Monoclinic Al2Zr2Se3S3 from first principles

Al2Zr2Se3S3 was built from ScZrSe3 (P-6c2) by replacing 50% of the Se by S in an ordered pattern, then replacing Sc by Al.

The DFT code relaxed the cell in r2SCAN, with the DFT code's soft PAW datasets, plane waves to 500 eV, Gaussian smearing of 0.1 eV. A copy was also relaxed with the hybrid HSE06 and PBEsol.

Computing times, on virtual CPUs of a shared AMD EPYC server
Method | k-points | One run
r2SCAN | 6×6×5 | 2 min on 1 CPU
PBEsol | 6×6×5 | 62 s on 1 CPU
r2SCAN+SOC | 6×6×5 | 3.5 min on 2 CPUs
HSE06 | 6×6×5 | 96 s on 6 CPUs
One run is the wall time to compute the 10-atom cell from scratch, at fixed geometry with those k-points, plus any analysis of its bands, orbitals and charges, which differs between methods.

The formation energy's elemental references include the S8 molecule. HSE06 tends to make a metal's bands too wide and its moments too large, so a GGA is often nearer to measurement. The density of states is a broadened average over interpolated bands, and can be 20% or more from the value at the Fermi level itself.

data_Al2Zr2Se3S3
_symmetry_space_group_name_H-M 'Pm'
_symmetry_Int_Tables_number 6
_cell_length_a 6.363
_cell_length_b 6.058
_cell_length_c 6.378
_cell_angle_alpha 90
_cell_angle_beta 119.87
_cell_angle_gamma 90
loop_
_atom_site_label
_atom_site_fract_x
_atom_site_fract_y
_atom_site_fract_z
Al1 0.0001 0.2525 0.9966
S1 0.6991 0 0.6943
Se1 0.3148 0 0.982
Se2 0.02 0 0.3309
S2 0.9923 0.5 0.6906
Se3 0.6682 0.5 0.9841
S3 0.3075 0.5 0.3003
Zr1 0.6656 0.2512 0.3456

Property | r2SCAN | HSE06 | PBEsol
Formation energy (eV/atom) | −1.241 | −1.197 | −1.108
Volume per atom (Å³) | 21.32 | 21.26 | 20.39
Bulk modulus (GPa) | 48 | n/a | 55
Density of states at E_F (states/eV per atom) | 0.37 | 0.24 | 0.32
Shear modulus (GPa) | 36 | n/a | 36
Debye temperature from elasticity (K) | 337 | n/a | 338

It has no band gap in r2SCAN, and the states at the Fermi level are mainly Zr d. It has none in HSE06 either.

At 0 K, PBEsol finds no imaginary vibration at the zone centre.